Relaxed structures from a DFT study of Sr on Ga's site in Ga2O3 (C2/m)

They can include metastable forms and reference structures, such as a clean host or a free molecule. Learned potentials proposed many of the starting structures, and made any amorphous part.

A periodic cell (Ga63O96Sr, charge -1), relaxed in r2SCAN:
160
Lattice="0 -12.1589 0 10.8679 0 5.6456 -2.7772 -6.0795 11.2817" pbc="T T T"
O -0.311 -10.607 1.396
O -0.285 -7.591 1.391
O -0.286 -4.56 1.39
O -0.313 -1.544 1.395
Ga 0.645 -12.155 1.634
Ga 0.73 -9.109 1.677
Ga 0.721 -6.075 1.666
Ga 0.729 -3.041 1.675
O 3.588 -7.53 2.197
O 3.587 -4.626 2.199
O 3.373 -10.242 2.405
O 3.373 -1.912 2.405
O 1.197 -12.159 3.408
O 1.18 -6.078 3.444
O 1.101 -9.098 3.466
O 1.098 -3.057 3.466
Ga 4.046 -10.56 4.048
Ga 4.053 -7.594 3.963
Ga 4.055 -4.566 3.965
Ga 4.046 -1.595 4.048
O 5.015 -12.157 4.122
O 5.085 -9.075 4.349
O 5.057 -6.08 4.28
O 5.083 -3.082 4.351
Ga 0.827 -13.675 4.587
Ga 6.956 -12.157 4.583
Ga 0.831 -10.641 4.585
Ga 6.976 -9.094 4.632
Ga 0.815 -7.59 4.608
Ga 6.958 -6.081 4.609
Ga 0.817 -4.566 4.607
Ga 6.974 -3.065 4.633
O 2.703 -13.673 5.332
O 8.85 -12.157 5.304
O 2.703 -10.638 5.332
O 8.849 -9.103 5.314
O 2.717 -7.605 5.279
O 8.839 -6.08 5.304
O 2.716 -4.548 5.28
O 8.848 -3.054 5.313
O 0.648 -12.157 5.99
O 6.775 -10.652 6.003
O 0.65 -9.117 6.007
O 6.796 -7.589 6.016
O 0.664 -6.077 5.998
O 6.796 -4.569 6.016
O 0.649 -3.036 6.007
O 6.775 -1.504 6.004
Ga 2.525 -12.157 6.711
Ga 8.663 -10.635 6.694
Ga 2.529 -9.117 6.701
Ga 8.685 -7.597 6.706
Ga 2.553 -6.078 6.682
Ga 8.685 -4.563 6.705
Ga 2.529 -3.036 6.7
Ga 8.663 -1.521 6.693
O -1.692 -13.665 7
O 4.452 -12.153 6.984
O -1.691 -10.64 7
O 4.444 -9.12 7.038
O -1.667 -7.584 7.008
O 4.454 -6.074 7.013
O -1.667 -4.562 7.007
O 4.444 -3.03 7.04
Ga -0.697 -15.182 7.295
Ga 5.447 -13.669 7.312
Ga -0.69 -12.152 7.298
Ga 5.447 -10.636 7.311
Ga -0.696 -9.121 7.295
Ga 5.445 -7.596 7.302
Ga -0.66 -6.072 7.316
Ga 5.446 -4.552 7.302
O 2.194 -7.594 7.842
O 2.193 -4.559 7.84
O 2.171 -13.675 7.867
O 8.309 -12.158 7.852
O 2.173 -10.637 7.867
O 8.294 -9.117 7.856
O 8.311 -6.08 7.854
O 8.295 -3.041 7.854
O -0.255 -15.172 9.061
O 5.939 -13.666 9.076
O -0.223 -12.154 9.069
O 5.939 -10.645 9.075
O -0.255 -9.138 9.061
O 5.924 -7.586 9.07
O -0.165 -6.076 9.073
O 5.926 -4.566 9.07
Ga 2.666 -13.68 9.632
Ga 8.777 -12.16 9.624
Ga 2.666 -10.635 9.633
Ga 8.812 -9.127 9.615
Ga 2.65 -7.622 9.625
Ga 8.779 -6.081 9.622
Ga 2.648 -4.532 9.623
Ga 8.811 -3.034 9.613
O 3.683 -15.187 9.901
O 9.787 -13.665 9.914
O 3.667 -12.157 9.893
O 9.79 -10.654 9.914
O 3.683 -9.127 9.902
O 9.775 -7.592 9.925
O 3.624 -6.076 9.918
O 9.774 -4.568 9.925
Ga -0.582 -16.706 10.234
Ga 5.589 -15.193 10.222
Ga -0.591 -13.671 10.231
Ga 5.566 -12.156 10.242
Ga -0.592 -10.639 10.231
Ga 5.589 -9.119 10.223
Ga -0.58 -7.605 10.234
Ga 5.546 -6.076 10.242
O 1.29 -16.509 10.852
O 7.48 -15.175 10.918
O 1.324 -13.642 10.924
O 7.448 -12.156 10.928
O 1.324 -10.67 10.925
O 7.481 -9.136 10.918
O 1.291 -7.804 10.852
O 7.454 -6.077 10.924
O -0.945 -6.076 11.504
O -0.77 -15.15 11.616
O 5.399 -13.673 11.629
O -0.749 -12.155 11.618
O 5.399 -10.639 11.63
O -0.769 -9.163 11.616
O 5.46 -7.644 11.598
O 5.46 -4.51 11.597
Ga 1.154 -15.135 12.324
Ga 7.276 -13.673 12.319
Ga 1.173 -12.155 12.299
Ga 7.277 -10.636 12.319
Ga 1.153 -9.179 12.325
Ga 7.312 -7.594 12.31
Ga 7.312 -4.556 12.309
O 3.094 -12.156 12.649
Sr 1.206 -6.08 12.566
O 3.098 -15.211 12.695
O 3.098 -9.101 12.696
O 3.452 -6.077 12.702
Ga 4.228 -16.659 12.989
Ga 4.08 -13.674 12.957
Ga 4.08 -10.637 12.957
Ga 4.228 -7.655 12.99
O 6.904 -15.196 13.471
O 6.902 -12.155 13.474
O 6.903 -9.114 13.47
O 6.91 -6.075 13.475
O 4.567 -13.669 14.73
O 4.564 -10.649 14.731
O 4.603 -16.68 14.784
O 4.603 -7.636 14.785
Ga 7.371 -9.127 15.249
Ga 7.373 -15.189 15.25
Ga 7.363 -12.158 15.251
Ga 7.396 -6.079 15.257
O 8.372 -16.701 15.5
O 8.364 -13.668 15.533
O 8.364 -10.647 15.532
O 8.372 -7.615 15.5

A periodic cell (Ga31O48Sr, charge -1), relaxed in HSE06:
80
Lattice="7.5168 1.5199 -5.6385 -6.1282 7.5993 -0.0024 4.7396 7.5993 5.6432" pbc="T T T"
O 3.403 6.035 -5.29
Ga 5.315 2.998 -4.614
Ga 5.325 6.005 -4.591
O 7.22 3.054 -4.27
O 1.078 7.567 -4.27
Ga 8.235 4.555 -3.967
Ga 2.099 6.068 -3.979
Ga 2.03 9.107 -4.019
O 4.981 1.493 -3.454
O 4.972 4.464 -3.441
O 4.776 7.205 -3.255
O 2.508 3.05 -2.231
O 2.452 6.071 -2.193
O 2.557 9.1 -2.249
O 2.496 12.167 -2.183
O 8.732 7.568 -2.143
Ga 5.459 4.542 -1.682
Ga -0.716 6.058 -1.67
Ga -0.722 9.141 -1.674
Ga 5.423 7.522 -1.612
Ga 5.429 10.713 -1.623
O 6.382 9.116 -1.543
O 0.279 4.548 -1.379
O 0.24 7.604 -1.357
O 0.321 10.625 -1.387
O 6.449 6.043 -1.294
O 6.446 12.197 -1.323
Ga 2.193 4.551 -1.056
Ga 2.172 7.597 -1.056
Ga 8.323 9.122 -1.07
Ga 2.224 10.629 -1.074
Ga 2.189 1.527 -1.049
Ga 8.339 6.061 -1.009
O 4.121 4.593 -0.384
O -2.07 5.871 -0.442
O 10.235 9.107 -0.361
O -2.074 9.325 -0.45
O 4.102 13.658 -0.362
O 4.089 7.614 -0.338
O 4.107 10.652 -0.335
O -4.296 7.597 0.217
O 2.003 3.082 0.333
O 2.093 6.051 0.323
O 2.097 9.165 0.306
O 8.146 10.6 0.345
O 8.165 7.612 0.355
O 2.047 12.156 0.377
Ga 3.955 6.12 1.018
Ga 3.949 9.131 1.037
Ga -2.203 10.712 1.019
Ga 3.928 15.179 1.033
Ga 3.924 12.156 1.056
Sr -2.153 7.596 1.249
O 5.856 9.112 1.316
O -0.259 4.578 1.417
O 5.852 6.103 1.381
O 0.09 7.602 1.42
O -0.266 10.622 1.382
O 5.827 12.153 1.377
Ga 6.821 10.641 1.65
Ga 0.861 6.027 1.703
Ga 6.855 7.609 1.674
Ga 0.856 9.179 1.69
Ga 0.689 12.165 1.65
O 3.583 4.647 2.178
O 3.563 7.627 2.198
O 3.562 10.635 2.206
O 3.572 13.673 2.194
O -2.741 9.511 2.37
O 1.133 12.152 3.416
O 1.203 15.206 3.425
O 1.212 9.156 3.483
Ga -2.095 12.157 3.946
Ga 4.051 7.598 3.97
Ga 4.025 10.643 3.981
O 5.021 9.131 4.205
O -1.107 13.669 4.221
Ga 0.819 10.663 4.61
Ga 0.808 13.675 4.589
O 2.708 10.601 5.298

A periodic cell (Ga31O48Sr, charge +1), relaxed in HSE06:
80
Lattice="7.5168 1.5199 -5.6385 -6.1282 7.5993 -0.0024 4.7396 7.5993 5.6432" pbc="T T T"
Ga 5.375 5.909 -4.765
Ga 5.361 2.978 -4.663
O 7.362 2.955 -4.317
O 1.027 7.592 -4.263
O 3.539 7.933 -4.098
Ga 8.266 4.531 -3.985
Ga 2.179 6.163 -4.024
Ga 1.925 9.03 -3.653
O 4.992 1.52 -3.479
O 5.028 4.496 -3.508
O 4.675 7.382 -3.397
O 2.545 3.245 -2.368
O 2.459 6.198 -2.19
O 2.488 12.193 -2.196
O 8.722 7.568 -2.14
O 2.491 9.145 -1.982
Ga 5.416 4.597 -1.72
Ga -0.68 6.071 -1.748
Ga -0.705 9.213 -1.718
Ga 5.324 10.716 -1.723
Ga 5.355 7.641 -1.556
O 6.335 9.164 -1.514
O 0.312 4.591 -1.388
O 6.368 6.147 -1.436
O 0.304 10.7 -1.407
O 6.403 12.157 -1.418
Ga 2.242 1.782 -1.309
O 0.154 7.645 -1.259
Ga 2.21 4.675 -1.081
Ga 8.303 9.103 -1.081
Ga 8.3 6.087 -1.041
Ga 2.193 10.712 -0.965
Ga 2.111 7.627 -0.89
O -2.138 9.461 -0.593
O -2.09 5.784 -0.548
O 4.11 4.667 -0.386
O 10.261 9.097 -0.374
O 4.085 13.687 -0.375
O 4.068 7.649 -0.279
O 4.099 10.688 -0.326
O 8.187 13.479 0.246
O 2 3.144 0.27
O 8.167 10.578 0.301
O 2.013 12.194 0.339
O 2.073 6.1 0.369
O 8.134 7.622 0.358
O 2.077 9.188 0.441
Sr -2.087 7.677 0.88
Ga -2.265 10.764 1.019
Ga 3.953 12.2 1.029
Ga 3.904 15.191 0.985
Ga 3.964 6.151 1.062
Ga 3.953 9.163 1.089
O -0.341 10.578 1.314
O 5.849 12.268 1.312
O -0.286 4.551 1.383
O 5.873 6.115 1.401
O 5.879 9.14 1.391
O 0.001 7.568 1.523
Ga 6.793 10.73 1.518
Ga 0.623 12.117 1.553
Ga 0.813 6.003 1.723
Ga 6.866 7.623 1.717
Ga 0.782 9.153 1.727
O 3.6 4.669 2.208
O -2.831 9.414 2.238
O 3.648 10.685 2.208
O 3.515 13.702 2.166
O 3.647 7.639 2.258
O 1.149 11.993 3.291
O 1.229 9.099 3.475
O 1.144 15.201 3.558
Ga 4.122 7.6 4.021
Ga 4.107 10.652 3.965
Ga -2.082 12.172 3.984
O 5.119 9.134 4.276
O -1.017 13.663 4.34
Ga 0.868 13.434 4.397
Ga 0.777 10.547 4.566
O 2.784 10.52 5.248

A periodic cell (Ga31O48Sr, charge +1), relaxed in DD-RSH-CAM:
80
Lattice="7.5168 1.5199 -5.6385 -6.1282 7.5993 -0.0024 4.7396 7.5993 5.6432" pbc="T T T"
Ga 5.371 5.901 -4.775
Ga 5.369 2.977 -4.671
O 7.37 2.951 -4.313
O 1.041 7.588 -4.288
O 3.538 7.924 -4.055
Ga 8.255 4.534 -3.987
Ga 2.182 6.163 -4.019
Ga 1.908 9.02 -3.646
O 5.049 1.52 -3.482
O 5.063 4.492 -3.512
O 4.673 7.366 -3.389
O 2.513 3.243 -2.364
O 2.423 6.195 -2.183
O 2.456 12.19 -2.197
O 8.682 7.566 -2.137
O 2.43 9.145 -1.969
Ga 5.419 4.594 -1.72
Ga -0.681 6.071 -1.745
Ga -0.706 9.211 -1.709
Ga 5.334 10.722 -1.712
Ga 5.354 7.633 -1.555
O 6.323 9.16 -1.513
O 0.303 4.591 -1.379
O 6.363 6.143 -1.428
O 0.29 10.7 -1.39
O 6.4 12.163 -1.4
Ga 2.239 1.782 -1.307
O 0.146 7.643 -1.261
Ga 2.202 4.673 -1.073
Ga 8.3 9.104 -1.074
Ga 8.298 6.083 -1.039
Ga 2.182 10.716 -0.959
Ga 2.104 7.625 -0.88
O -2.101 5.787 -0.556
O -2.146 9.442 -0.594
O 4.101 4.666 -0.399
O 10.259 9.099 -0.386
O 4.08 13.689 -0.388
O 4.062 7.65 -0.286
O 4.089 10.691 -0.336
O 2.004 3.149 0.283
O 8.175 10.578 0.312
O 2.023 12.193 0.344
O 8.193 13.482 0.252
O 2.08 6.1 0.379
O 8.148 7.626 0.367
O 2.088 9.19 0.456
Sr -2.086 7.679 0.889
Ga -2.257 10.768 1.009
Ga 3.966 12.202 1.023
Ga 3.914 15.19 0.98
Ga 3.971 6.153 1.055
Ga 3.957 9.165 1.085
O -0.332 10.582 1.312
O 5.862 12.267 1.308
O -0.287 4.558 1.38
O 5.882 6.112 1.383
O 5.886 9.144 1.375
O 0.02 7.573 1.511
Ga 6.795 10.73 1.521
Ga 0.627 12.118 1.549
Ga 0.811 6.007 1.723
Ga 6.858 7.624 1.704
Ga 0.782 9.16 1.727
O 3.636 4.671 2.2
O -2.786 9.432 2.246
O 3.683 10.688 2.201
O 3.56 13.701 2.16
O 3.683 7.639 2.253
O 1.116 11.99 3.291
O 1.183 9.101 3.481
O 1.114 15.202 3.544
Ga 4.129 7.602 4.017
Ga 4.107 10.654 3.961
Ga -2.079 12.172 3.979
O 5.116 9.14 4.272
O -1.019 13.663 4.325
Ga 0.864 13.433 4.387
Ga 0.771 10.549 4.578
O 2.781 10.519 5.238

A periodic cell (Ga31O48Sr, charge -1), relaxed in DD-RSH-CAM:
80
Lattice="7.5168 1.5199 -5.6385 -6.1282 7.5993 -0.0024 4.7396 7.5993 5.6432" pbc="T T T"
O 3.404 6.03 -5.279
Ga 5.322 3 -4.619
Ga 5.327 6 -4.596
O 7.226 3.053 -4.28
O 1.082 7.565 -4.281
Ga 8.231 4.552 -3.969
Ga 2.09 6.067 -3.979
Ga 2.021 9.106 -4.023
O 5.022 1.494 -3.459
O 5.015 4.464 -3.443
O 4.822 7.209 -3.26
O 2.47 3.055 -2.228
O 2.428 6.074 -2.191
O 2.511 9.097 -2.244
O 2.475 12.158 -2.182
O 8.695 7.566 -2.14
Ga 5.465 4.544 -1.678
Ga -0.713 6.054 -1.672
Ga -0.715 9.145 -1.675
Ga 5.429 7.522 -1.607
Ga 5.432 10.711 -1.619
O 6.376 9.116 -1.515
O 0.275 4.549 -1.371
O 0.316 10.627 -1.377
O 6.447 6.042 -1.286
O 0.229 7.602 -1.343
O 6.438 12.195 -1.309
Ga 8.322 9.121 -1.061
Ga 2.216 10.626 -1.066
Ga 2.18 1.531 -1.049
Ga 2.187 4.554 -1.048
Ga 8.335 6.058 -1.007
Ga 2.166 7.595 -1.049
O -2.082 5.859 -0.463
O -2.083 9.338 -0.471
O 4.115 4.594 -0.392
O 10.229 9.109 -0.369
O 4.095 13.659 -0.374
O 4.085 7.61 -0.344
O 4.099 10.652 -0.344
O -4.3 7.597 0.218
O 2.009 3.087 0.343
O 2.1 6.05 0.336
O 2.103 9.166 0.32
O 8.175 7.609 0.367
O 8.154 10.598 0.359
O 2.055 12.16 0.385
Ga 3.959 6.12 1.014
Ga 3.954 9.131 1.03
Ga -2.199 10.716 1.013
Ga 3.93 12.154 1.048
Ga 3.933 15.178 1.028
Sr -2.144 7.596 1.221
O 5.859 9.115 1.315
O -0.25 4.574 1.405
O 5.858 6.104 1.37
O 0.1 7.603 1.431
O -0.255 10.626 1.369
O 5.831 12.152 1.37
Ga 6.816 10.642 1.648
Ga 0.686 12.169 1.647
Ga 0.855 6.026 1.703
Ga 6.848 7.61 1.665
Ga 0.851 9.181 1.692
O 3.626 4.647 2.175
O 3.601 7.628 2.196
O 3.601 10.635 2.203
O 3.609 13.67 2.188
O -2.696 9.508 2.364
O 1.091 12.151 3.418
O 1.162 15.209 3.421
O 1.173 9.157 3.488
Ga -2.086 12.156 3.949
Ga 4.056 7.6 3.973
Ga 4.031 10.644 3.983
O 5.011 9.132 4.222
O -1.116 13.671 4.231
Ga 0.81 10.664 4.618
Ga 0.797 13.675 4.589
O 2.699 10.602 5.287

A periodic cell (Ga31O48Sr, net moment 1 μB), relaxed in DD-RSH-CAM:
80
Lattice="7.5168 1.5199 -5.6385 -6.1282 7.5993 -0.0024 4.7396 7.5993 5.6432" pbc="T T T"
O 3.434 6.033 -5.257
Ga 5.354 5.907 -4.727
Ga 5.314 2.977 -4.621
O 7.214 3.061 -4.292
O 1.072 7.562 -4.279
Ga 8.22 4.562 -3.976
Ga 2.071 6.061 -3.993
Ga 2 9.113 -4.026
O 5.012 1.487 -3.457
O 5.024 4.484 -3.472
O 4.804 7.17 -3.145
O 2.532 9.095 -2.255
O 2.49 3.061 -2.233
O 2.558 6.118 -2.227
O 8.687 7.566 -2.157
O 2.473 12.161 -2.195
Ga 5.461 4.532 -1.695
Ga -0.724 6.056 -1.675
Ga -0.72 9.133 -1.672
Ga 5.423 10.728 -1.617
O 6.368 9.118 -1.548
O 0.306 4.574 -1.386
Ga 5.5 7.539 -1.392
O 0.241 7.591 -1.37
O 0.313 10.619 -1.397
O 6.459 6.03 -1.304
O 6.434 12.204 -1.295
Ga 2.224 4.564 -1.057
Ga 2.159 7.61 -1.051
Ga 8.352 9.123 -1.075
Ga 2.215 10.629 -1.075
Ga 2.193 1.536 -1.042
Ga 8.357 6.052 -1.018
O 4.121 4.594 -0.397
O -2.074 5.852 -0.432
O 10.231 9.112 -0.372
O -2.077 9.307 -0.447
O 4.095 13.666 -0.376
O 4.072 7.617 -0.3
O 4.096 10.651 -0.343
O -4.295 7.584 0.235
O 2.01 3.098 0.347
O 2.097 6.053 0.312
O 2.096 9.168 0.313
O 8.16 10.599 0.348
O 8.165 7.619 0.353
O 2.054 12.163 0.376
Ga -2.194 10.724 1.016
Ga 3.922 12.157 1.042
Ga 3.923 15.171 1.032
Ga 3.949 6.128 1.05
Ga 3.938 9.143 1.058
Sr -2.167 7.598 1.256
O 5.861 9.111 1.305
O -0.293 4.595 1.411
O 5.86 6.124 1.358
O 0.071 7.602 1.397
O -0.256 10.642 1.362
O 5.827 12.148 1.382
Ga 6.824 10.639 1.641
Ga 0.688 12.182 1.641
Ga 0.851 6.038 1.684
Ga 6.864 7.618 1.686
Ga 0.827 9.181 1.672
O 3.621 4.653 2.178
O 3.59 7.637 2.216
O 3.598 10.645 2.202
O 3.593 13.666 2.189
O -2.683 9.513 2.362
O 1.085 12.161 3.421
O 1.183 15.209 3.437
O 1.15 9.151 3.468
Ga 4.069 7.608 3.984
Ga 4.079 10.651 3.959
Ga -2.086 12.164 3.951
O 5.038 9.136 4.218
O -1.111 13.673 4.235
Ga 0.801 10.655 4.584
Ga 0.79 13.682 4.586
O 2.714 10.583 5.235

A periodic cell (Ga31O48Sr, net moment 1 μB), relaxed in HSE06:
80
Lattice="7.5168 1.5199 -5.6385 -6.1282 7.5993 -0.0024 4.7396 7.5993 5.6432" pbc="T T T"
O 3.422 6.035 -5.297
Ga 5.327 5.932 -4.668
Ga 5.305 2.976 -4.618
O 7.209 3.065 -4.284
O 1.061 7.568 -4.267
Ga 8.22 4.568 -3.978
Ga 2.074 6.07 -4.044
Ga 2.002 9.116 -4.019
O 4.985 4.466 -3.46
O 4.976 1.488 -3.442
O 4.618 7.111 -3.126
O 2.644 6.138 -2.269
O 2.565 9.113 -2.257
O 2.537 3.053 -2.225
O 8.709 7.567 -2.172
O 2.484 12.168 -2.196
Ga 5.466 4.521 -1.694
Ga -0.724 6.064 -1.659
Ga -0.727 9.12 -1.655
O 6.364 9.102 -1.584
Ga 5.427 10.73 -1.603
Ga 5.453 7.516 -1.474
O 0.335 4.584 -1.4
O 0.275 7.589 -1.392
O 0.317 10.607 -1.392
O 6.455 6.028 -1.313
O 6.442 12.21 -1.303
Ga 2.245 4.549 -1.053
Ga 8.333 9.117 -1.087
Ga 2.224 10.638 -1.075
Ga 2.206 1.522 -1.033
Ga 8.352 6.059 -1.023
Ga 2.18 7.639 -1.045
O 4.129 4.588 -0.393
O -2.064 5.872 -0.402
O 10.226 9.107 -0.365
O -2.067 9.268 -0.4
O 4.099 13.662 -0.361
O 4.076 7.625 -0.296
O 4.103 10.652 -0.325
O -4.298 7.58 0.235
O 2.007 3.088 0.338
O 2.093 6.059 0.279
O 8.155 7.616 0.344
O 2.09 9.17 0.309
O 8.149 10.606 0.332
O 2.049 12.161 0.371
Ga 3.953 6.123 1.045
Ga -2.194 10.701 1.03
Ga 3.908 15.177 1.038
Ga 3.941 9.144 1.067
Ga 3.915 12.16 1.059
Sr -2.208 7.552 1.344
O 5.863 9.116 1.314
O -0.301 4.601 1.42
O 5.854 6.118 1.371
O 0.041 7.601 1.369
O -0.269 10.641 1.379
O 5.825 12.15 1.404
Ga 0.69 12.179 1.644
Ga 0.853 6.045 1.666
Ga 6.864 7.615 1.687
Ga 0.817 9.175 1.663
Ga 6.836 10.639 1.652
O 3.577 4.647 2.176
O 3.554 7.63 2.212
O 3.571 10.647 2.217
O 3.563 13.674 2.205
O -2.722 9.512 2.383
O 1.129 12.164 3.414
O 1.216 15.205 3.437
O 1.177 9.142 3.457
Ga -2.099 12.167 3.945
Ga 4.053 7.61 3.981
Ga 4.08 10.659 3.974
O 5.047 9.132 4.201
O -1.11 13.676 4.222
Ga 0.823 10.655 4.571
Ga 0.801 13.681 4.583
O 2.723 10.589 5.255
